Relaxed structures: CrWN2

In CrWN2, one Cr atom in 8 was replaced by Al, Cu or In. All runs used one cell of 32 atoms, in which the atoms and the lattice relaxed.

Al substituting for Cr in CrWN2 (Cm), 1 in 8, spin-polarized, relaxed in PBEsol:
32
Lattice="0 -3.2901 -5.2618 -5.7407 4.9228 0.0078 5.7407 4.9228 0.0078" pbc="T T T"
Cr 0 -3.269 -5.258
Cr -2.929 1.64 -5.249
Al 0 1.636 -5.22
Cr 2.929 1.64 -5.249
Cr -1.454 4.21 -5.23
Cr 1.454 4.21 -5.23
N 0 -1.664 -3.951
N -1.391 0.838 -4.015
N 1.391 0.838 -4.015
N 0 3.233 -4.011
N -2.875 3.284 -3.949
N 2.875 3.284 -3.949
N -1.443 5.751 -3.944
N 1.443 5.751 -3.944
W 0 -0.008 -2.643
W -4.309 2.455 -2.611
W -1.434 2.462 -2.633
W 1.434 2.462 -2.633
W 4.309 2.455 -2.611
W -2.871 4.923 -2.63
W 0 4.909 -2.644
W 2.871 4.923 -2.63
N -1.428 0.797 -1.311
N 1.428 0.797 -1.311
N -2.87 3.272 -1.279
N 0 3.284 -1.255
N 2.87 3.272 -1.279
N -1.405 5.725 -1.25
N 1.405 5.725 -1.25
N 0 8.211 -1.271
Cr -1.453 2.348 0
Cr 1.453 2.348 0

Cu substituting for Cr in CrWN2 (Cm), 1 in 8, spin-polarized, relaxed in PBEsol:
32
Lattice="0 -3.2929 -5.2822 -5.7537 4.925 0.009 5.7537 4.925 0.009" pbc="T T T"
Cr -2.877 1.634 -5.261
Cr 2.877 1.634 -5.261
Cr -1.448 4.17 -5.257
Cr 1.448 4.17 -5.257
Cu 0 1.656 -5.247
N 0 -1.658 -3.979
N -1.48 0.785 -3.963
N 1.48 0.785 -3.963
N -2.875 3.282 -3.972
N 2.875 3.282 -3.972
N 0 3.357 -3.936
N -1.431 5.742 -3.947
N 1.431 5.742 -3.947
W 0 -0.004 -2.664
W -1.431 2.449 -2.661
W 1.431 2.449 -2.661
W -4.307 2.462 -2.643
W 4.307 2.462 -2.643
W -2.875 4.923 -2.628
W 0 4.929 -2.57
W 2.875 4.923 -2.628
N -1.433 0.793 -1.304
N 1.433 0.793 -1.304
N 0 3.206 -1.323
N -2.864 3.267 -1.297
N 2.864 3.267 -1.297
N -1.482 5.784 -1.306
N 1.482 5.784 -1.306
N 0 8.208 -1.291
Cr -1.441 2.401 -0.004
Cr 1.441 2.401 -0.004
Cr 0 9.826 0.013

In substituting for Cr in CrWN2 (Cm), 1 in 8, spin-polarized, relaxed in PBEsol:
32
Lattice="0 -3.3473 -5.3926 -5.7619 4.9646 0.0348 5.7619 4.9646 0.0348" pbc="T T T"
In 0 1.618 -5.354
Cr -2.965 1.646 -5.347
Cr 2.965 1.646 -5.347
Cr -1.497 4.266 -5.31
Cr 1.497 4.266 -5.31
Cr 0 6.571 -5.318
N 0 -1.668 -4.028
N -1.474 0.792 -3.979
N 1.474 0.792 -3.979
N -2.872 3.296 -4.005
N 0 3.331 -3.987
N 2.872 3.296 -4.005
N -1.457 5.8 -3.995
N 1.457 5.8 -3.995
W 0 -0.031 -2.666
W -4.316 2.478 -2.672
W -1.451 2.458 -2.659
W 1.451 2.458 -2.659
W 4.316 2.478 -2.672
W -2.877 4.941 -2.653
W 2.877 4.941 -2.653
W 0 4.962 -2.709
N 0 3.213 -1.35
N -1.487 5.805 -1.364
N 1.487 5.805 -1.364
N -1.438 0.774 -1.329
N 1.438 0.774 -1.329
N -2.878 3.285 -1.311
N 2.878 3.285 -1.311
N 0 8.26 -1.263
Cr -1.454 2.295 0.007
Cr 1.454 2.295 0.007
